Relaxed structures: C

Sheets with different numbers of (001) layers were taken from layered C, stacked as in the bulk. Each sheet stands free in vacuum, and its atoms and in-plane lattice relaxed.

C (Fmmm), relaxed in rVV10:
{"group": "Fmmm", "cell": {"a": 2.471, "b": 4.277, "c": 6.786}, "sites": [["C", "8h", 0, 0.1667, 0]]}

A sheet of C (Fmmm), 1 layer, relaxed in rVV10:
2
Lattice="2.4703 -0.0007 0 -1.2346 2.1396 0 0 0 13" pbc="T T F"
C 2.162 0.178 6.5
C 0.927 0.891 6.5

A sheet of C (Fmmm), 2 layers, relaxed in rVV10:
4
Lattice="2.47 -0.0003 0 -1.2342 2.1396 0 0 0 16.3946" pbc="T T F"
C 2.161 0.178 6.483
C 0.927 0.891 6.483
C 0.309 1.248 9.912
C -0.926 1.961 9.912

A sheet of C (Fmmm), 4 layers, relaxed in rVV10:
8
Lattice="2.4698 -0.0002 0 -1.2339 2.1395 0 0 0 23.1839" pbc="T T F"
C 2.161 0.178 6.475
C 0.927 0.891 6.475
C 0.309 1.248 9.885
C -0.925 1.961 9.885
C 2.161 0.178 13.298
C 0.927 0.891 13.298
C 0.309 1.248 16.709
C -0.925 1.961 16.709
